Relaxed structures: Sr2AgCu3As4

One point defect at a time was put into Sr2AgCu3As4: Cu vacancy (4-fold site); Ag-on-Cu antisite (4-fold site); As vacancy (site 2 of 3). The perfect cell has 30 atoms. Its lattice was held, and the atoms relaxed.

Sr2AgCu3As4 (P-4m2), relaxed in r2SCAN:
{"group": "P-4m2", "cell": {"a": 4.352, "c": 10.269}, "sites": [["Ag", "1b", 0.5, 0.5, 0], ["As", "1c", 0.5, 0.5, 0.5], ["As", "1d", 0, 0, 0.5], ["As", "2g", 0, 0.5, 0.1434], ["Cu", "1a", 0, 0, 0], ["Cu", "2g", 0, 0.5, 0.38], ["Sr", "2g", 0, 0.5, 0.7484]]}

Sr2AgCu3As4 (P-4m2), relaxed in PBEsol:
{"group": "P-4m2", "cell": {"a": 4.305, "c": 10.178}, "sites": [["Ag", "1b", 0.5, 0.5, 0], ["As", "1c", 0.5, 0.5, 0.5], ["As", "1d", 0, 0, 0.5], ["As", "2g", 0, 0.5, 0.1421], ["Cu", "1a", 0, 0, 0], ["Cu", "2g", 0, 0.5, 0.3782], ["Sr", "2g", 0, 0.5, 0.7488]]}

Sr2AgCu3As4 (P-4m2), relaxed in r2SCAN+D3(BJ):
{"group": "P-4m2", "cell": {"a": 4.317, "c": 10.204}, "sites": [["Ag", "1b", 0.5, 0.5, 0], ["As", "1c", 0.5, 0.5, 0.5], ["As", "1d", 0, 0, 0.5], ["As", "2g", 0, 0.5, 0.1435], ["Cu", "1a", 0, 0, 0], ["Cu", "2g", 0, 0.5, 0.3794], ["Sr", "2g", 0, 0.5, 0.7482]]}

A neutral Cu vacancy (4-fold site) in Sr2AgCu3As4 (P-4m2), 30-atom cell, relaxed in r2SCAN:
{"group": "C222", "cell": {"a": 6.155, "b": 18.466, "c": 10.269}, "sites": [["Ag", "2b", 0, 0.5, 0], ["Ag", "4g", 0, 0.1642, 0], ["As", "2c", 0, 0.5, 0.5], ["As", "2d", 0, 0, 0.5], ["As", "4h", 0, 0.1658, 0.5], ["As", "4h", 0, 0.3319, 0.5], ["As", "4k", 0.25, 0.25, 0.1417], ["As", "8l", 0.234, 0.4119, 0.8555], ["Cu", "4g", 0, 0.3311, 0], ["Cu", "4k", 0.25, 0.25, 0.3779], ["Cu", "8l", 0.244, 0.4155, 0.6201], ["Sr", "4k", 0.25, 0.25, 0.7474], ["Sr", "8l", 0.2417, 0.0811, 0.2461]]}

A neutral Cu vacancy (4-fold site) in Sr2AgCu3As4 (P-4m2), 30-atom cell, relaxed in PBEsol:
{"group": "C222", "cell": {"a": 6.088, "b": 18.264, "c": 10.178}, "sites": [["Ag", "2b", 0, 0.5, 0], ["Ag", "4g", 0, 0.1649, 0], ["As", "2c", 0, 0.5, 0.5], ["As", "2d", 0, 0, 0.5], ["As", "4h", 0, 0.1659, 0.5], ["As", "4h", 0, 0.3323, 0.5], ["As", "4k", 0.25, 0.25, 0.141], ["As", "8l", 0.2358, 0.4123, 0.8575], ["Cu", "4g", 0, 0.331, 0], ["Cu", "4k", 0.25, 0.25, 0.3768], ["Cu", "8l", 0.2452, 0.4157, 0.6222], ["Sr", "4k", 0.25, 0.25, 0.7477], ["Sr", "8l", 0.243, 0.0814, 0.2464]]}

A neutral Cu vacancy (4-fold site) in Sr2AgCu3As4 (P-4m2), 30-atom cell, relaxed in r2SCAN+D3(BJ):
{"group": "C222", "cell": {"a": 6.105, "b": 18.316, "c": 10.204}, "sites": [["Ag", "2b", 0, 0.5, 0], ["Ag", "4g", 0, 0.1642, 0], ["As", "2c", 0, 0.5, 0.5], ["As", "2d", 0, 0, 0.5], ["As", "4h", 0, 0.1659, 0.5], ["As", "4h", 0, 0.3321, 0.5], ["As", "4k", 0.25, 0.25, 0.1419], ["As", "8l", 0.2355, 0.4124, 0.8557], ["Cu", "4g", 0, 0.3313, 0], ["Cu", "4k", 0.25, 0.25, 0.3774], ["Cu", "8l", 0.2445, 0.4156, 0.6207], ["Sr", "4k", 0.25, 0.25, 0.7474], ["Sr", "8l", 0.242, 0.0811, 0.2462]]}

A neutral Ag-on-Cu antisite (4-fold site) in Sr2AgCu3As4 (P-4m2), 30-atom cell, relaxed in r2SCAN:
{"group": "C222", "cell": {"a": 6.155, "b": 18.466, "c": 10.269}, "sites": [["Ag", "2a", 0, 0, 0], ["Ag", "2b", 0, 0.5, 0], ["Ag", "4g", 0, 0.166, 0], ["As", "2c", 0, 0.5, 0.5], ["As", "2d", 0, 0, 0.5], ["As", "4h", 0, 0.1671, 0.5], ["As", "4h", 0, 0.3321, 0.5], ["As", "4k", 0.25, 0.25, 0.1428], ["As", "8l", 0.2362, 0.4123, 0.8521], ["Cu", "4g", 0, 0.3311, 0], ["Cu", "4k", 0.25, 0.25, 0.3784], ["Cu", "8l", 0.248, 0.4161, 0.6174], ["Sr", "4k", 0.25, 0.25, 0.7472], ["Sr", "8l", 0.2475, 0.0833, 0.2541]]}

A neutral Ag-on-Cu antisite (4-fold site) in Sr2AgCu3As4 (P-4m2), 30-atom cell, relaxed in PBEsol:
{"group": "C222", "cell": {"a": 6.088, "b": 18.264, "c": 10.178}, "sites": [["Ag", "2a", 0, 0, 0], ["Ag", "2b", 0, 0.5, 0], ["Ag", "4g", 0, 0.1662, 0], ["As", "2c", 0, 0.5, 0.5], ["As", "2d", 0, 0, 0.5], ["As", "4h", 0, 0.1671, 0.5], ["As", "4h", 0, 0.3323, 0.5], ["As", "4k", 0.25, 0.25, 0.1418], ["As", "8l", 0.2364, 0.4124, 0.8537], ["Cu", "4g", 0, 0.331, 0], ["Cu", "4k", 0.25, 0.25, 0.377], ["Cu", "8l", 0.2484, 0.4162, 0.6194], ["Sr", "4k", 0.25, 0.25, 0.7474], ["Sr", "8l", 0.2477, 0.0833, 0.2537]]}

A neutral Ag-on-Cu antisite (4-fold site) in Sr2AgCu3As4 (P-4m2), 30-atom cell, relaxed in r2SCAN+D3(BJ):
{"group": "C222", "cell": {"a": 6.105, "b": 18.316, "c": 10.204}, "sites": [["Ag", "2a", 0, 0, 0], ["Ag", "2b", 0, 0.5, 0], ["Ag", "4g", 0, 0.166, 0], ["As", "2c", 0, 0.5, 0.5], ["As", "2d", 0, 0, 0.5], ["As", "4h", 0, 0.1671, 0.5], ["As", "4h", 0, 0.3321, 0.5], ["As", "4k", 0.25, 0.25, 0.143], ["As", "8l", 0.2361, 0.4123, 0.852], ["Cu", "4g", 0, 0.3311, 0], ["Cu", "4k", 0.25, 0.25, 0.3779], ["Cu", "8l", 0.2481, 0.4161, 0.6179], ["Sr", "4k", 0.25, 0.25, 0.747], ["Sr", "8l", 0.2473, 0.0833, 0.2541]]}

A neutral As vacancy (site 2 of 3) in Sr2AgCu3As4 (P-4m2), 30-atom cell, relaxed in r2SCAN:
{"group": "C222", "cell": {"a": 6.155, "b": 18.466, "c": 10.269}, "sites": [["Ag", "2b", 0, 0.5, 0], ["Ag", "4g", 0, 0.167, 0], ["As", "2c", 0, 0.5, 0.5], ["As", "4h", 0, 0.1588, 0.5], ["As", "4h", 0, 0.3335, 0.5], ["As", "4k", 0.25, 0.25, 0.146], ["As", "8l", 0.2473, 0.0821, 0.855], ["Cu", "2a", 0, 0, 0], ["Cu", "4g", 0, 0.3311, 0], ["Cu", "4k", 0.25, 0.25, 0.3863], ["Cu", "8l", 0.2343, 0.4148, 0.6217], ["Sr", "4k", 0.25, 0.25, 0.7438], ["Sr", "8l", 0.2497, 0.0839, 0.2543]]}

A neutral As vacancy (site 2 of 3) in Sr2AgCu3As4 (P-4m2), 30-atom cell, relaxed in PBEsol:
{"group": "C222", "cell": {"a": 6.088, "b": 18.264, "c": 10.178}, "sites": [["Ag", "2b", 0, 0.5, 0], ["Ag", "4g", 0, 0.1668, 0], ["As", "2c", 0, 0.5, 0.5], ["As", "4h", 0, 0.1597, 0.5], ["As", "4h", 0, 0.3334, 0.5], ["As", "4k", 0.25, 0.25, 0.1444], ["As", "8l", 0.2475, 0.0822, 0.856], ["Cu", "2a", 0, 0, 0], ["Cu", "4g", 0, 0.3319, 0], ["Cu", "4k", 0.25, 0.25, 0.3834], ["Cu", "8l", 0.2369, 0.4154, 0.622], ["Sr", "4k", 0.25, 0.25, 0.7442], ["Sr", "8l", 0.2499, 0.0838, 0.2543]]}

A neutral As vacancy (site 2 of 3) in Sr2AgCu3As4 (P-4m2), 30-atom cell, relaxed in r2SCAN+D3(BJ):
{"group": "C222", "cell": {"a": 6.105, "b": 18.316, "c": 10.204}, "sites": [["Ag", "2b", 0, 0.5, 0], ["Ag", "4g", 0, 0.167, 0], ["As", "2c", 0, 0.5, 0.5], ["As", "4h", 0, 0.1588, 0.5], ["As", "4h", 0, 0.3338, 0.5], ["As", "4k", 0.25, 0.25, 0.1461], ["As", "8l", 0.2471, 0.0821, 0.8548], ["Cu", "2a", 0, 0, 0], ["Cu", "4g", 0, 0.3314, 0], ["Cu", "4k", 0.25, 0.25, 0.3856], ["Cu", "8l", 0.2367, 0.4156, 0.6214], ["Sr", "4k", 0.25, 0.25, 0.7436], ["Sr", "8l", 0.2499, 0.0839, 0.2546]]}
